Relaxed structures: Be2Sn2P3Sb

In Be2Sn2P3Sb, a fraction x of the Sb atoms was replaced by Bi. Every composition used one cell of 16 atoms with 2 of these sites, and the atoms and the lattice relaxed.

Be2Sn2P3Sb (P1), relaxed in HSE06:
16
Lattice="-6.1993 -2.7835 0.0044 -3.754 2.7835 -4.9826 2.4456 -5.5677 -4.9876" pbc="T T T"
Be -0.64 -2.842 -7.941
P -2.531 -3.838 -7.476
Be -4.423 -2.842 -7.012
P -6.133 -4.14 -6.461
Sn -1.828 -5.426 -5.656
Sn -8.027 -2.642 -5.651
Sb -3.753 -7.259 -4.984
Sb -3.754 -1.692 -4.983
Sn -5.679 -5.426 -4.31
Sn -5.679 0.141 -4.31
P -1.374 -4.14 -3.504
P -7.574 -1.356 -3.5
Be -3.085 -2.842 -2.954
P -4.977 -3.838 -2.489
Be -0.669 -0.058 -2.029
P -2.38 -1.356 -1.479

Be2Sn2P3Sb (started in P1), relaxed in PBEsol (doubtful: it relaxed to a cell whose proportions differ from the given one's by over 8%):
{"group": "C2", "cell": {"a": 12.36, "b": 5.547, "c": 5.534, "beta": 116.12}, "sites": [["Be", "4c", 0.1348, 0.9889, 0.4088], ["P", "2b", 0, 0.8152, 0.5], ["P", "4c", 0.2493, 0.2565, 0.6994], ["Sb", "2a", 0, 0.1916, 0], ["Sn", "4c", 0.1285, 0.5259, 0.8653]]}

Be2Sn2P3Sb (P1), relaxed in r2SCAN:
16
Lattice="-6.219 -2.7928 0.0043 -3.766 2.7928 -5.0001 2.4534 -5.5865 -5.0053" pbc="T T T"
Be -0.642 -2.853 -7.967
P -2.539 -3.849 -7.502
Be -4.437 -2.853 -7.039
P -6.153 -4.155 -6.485
Sn -1.834 -5.444 -5.676
Sn -8.054 -2.651 -5.672
Sb -3.765 -7.283 -5.002
Sb -3.765 -1.697 -5.001
Sn -5.696 -5.444 -4.325
Sn -5.696 0.142 -4.324
P -1.379 -4.154 -3.516
P -7.598 -1.361 -3.511
Be -3.095 -2.853 -2.963
P -4.993 -3.848 -2.498
Be -0.672 -0.06 -2.038
P -2.387 -1.361 -1.485

Be4Sn4P6BiSb (P1), relaxed in PBEsol (doubtful: it relaxed to a cell whose proportions differ from the given one's by over 8%):
16
Lattice="-6.1989 -2.7816 -0.0021 -3.7591 2.782 -4.9956 2.44 -5.5632 -4.9929" pbc="T T T"
Be -0.65 -2.835 -7.947
P -2.537 -3.805 -7.502
Be -4.447 -2.878 -7.111
P -6.138 -4.131 -6.5
Sn -1.844 -5.41 -5.68
Sn -8.034 -2.623 -5.66
Sb -3.758 -7.269 -4.993
Bi -3.761 -1.782 -4.997
Sn -5.674 -5.407 -4.324
Sn -5.684 0.156 -4.32
P -1.378 -4.136 -3.507
P -7.587 -1.336 -3.493
Be -3.064 -2.868 -2.881
P -4.98 -3.805 -2.488
Be -0.676 -0.044 -2.042
P -2.372 -1.34 -1.487

Be4Sn4P6BiSb (P1), relaxed in r2SCAN:
16
Lattice="-6.2368 -2.8011 0.0014 -3.7792 2.8014 -5.026 2.4577 -5.6023 -5.027" pbc="T T T"
Be -0.653 -2.854 -8.006
P -2.55 -3.854 -7.548
Be -4.468 -2.894 -7.144
P -6.178 -4.162 -6.523
Sn -1.849 -5.451 -5.716
Sn -8.078 -2.645 -5.694
Sb -3.779 -7.293 -5.024
Bi -3.78 -1.767 -5.027
Sn -5.709 -5.448 -4.349
Sn -5.719 0.154 -4.343
P -1.378 -4.166 -3.544
P -7.625 -1.348 -3.529
Be -3.084 -2.885 -2.908
P -5.007 -3.855 -2.504
Be -0.675 -0.044 -2.047
P -2.393 -1.352 -1.479

Be2Sn2P3Bi (P1), relaxed in HSE06:
16
Lattice="-6.2326 -2.8005 0.0001 -3.7777 2.8007 -5.0335 2.4553 -5.6015 -5.0337" pbc="T T T"
Be -0.634 -2.875 -7.951
P -2.55 -3.852 -7.55
Be -4.466 -2.875 -7.15
P -6.173 -4.148 -6.518
Sn -1.845 -5.438 -5.715
Sn -8.078 -2.637 -5.715
Bi -3.778 -7.356 -5.033
Bi -3.778 -1.754 -5.033
Sn -5.71 -5.437 -4.352
Sn -5.71 0.164 -4.352
P -1.382 -4.149 -3.549
P -7.615 -1.348 -3.549
Be -3.089 -2.875 -2.918
P -5.005 -3.851 -2.517
Be -0.688 -0.075 -2.116
P -2.395 -1.348 -1.484

Be2Sn2P3Bi (P1), relaxed in PBEsol (doubtful: it relaxed to a cell whose proportions differ from the given one's by over 8%):
16
Lattice="-6.215 -2.7895 -0.0061 -3.7722 2.79 -5.0228 2.4431 -5.5789 -5.0159" pbc="T T T"
Be -0.636 -2.87 -7.912
P -2.55 -3.81 -7.53
Be -4.465 -2.869 -7.15
P -6.156 -4.128 -6.524
Sn -1.85 -5.411 -5.698
Sn -8.065 -2.622 -5.705
Bi -3.772 -7.358 -5.022
Bi -3.772 -1.778 -5.022
Sn -5.695 -5.411 -4.346
Sn -5.695 0.169 -4.347
P -1.388 -4.128 -3.521
P -7.603 -1.339 -3.527
Be -3.079 -2.87 -2.895
P -4.993 -3.81 -2.514
Be -0.693 -0.08 -2.127
P -2.384 -1.339 -1.502

Be2Sn2P3Bi (started in P1), relaxed in r2SCAN:
{"group": "C2", "cell": {"a": 12.508, "b": 5.619, "c": 5.62, "beta": 115.98}, "sites": [["Be", "4c", 0.1383, 0.9863, 0.4213], ["Bi", "2a", 0, 0.1864, 0], ["P", "2b", 0, 0.8132, 0.5], ["P", "4c", 0.2497, 0.2593, 0.7049], ["Sn", "4c", 0.1281, 0.5293, 0.8644]]}
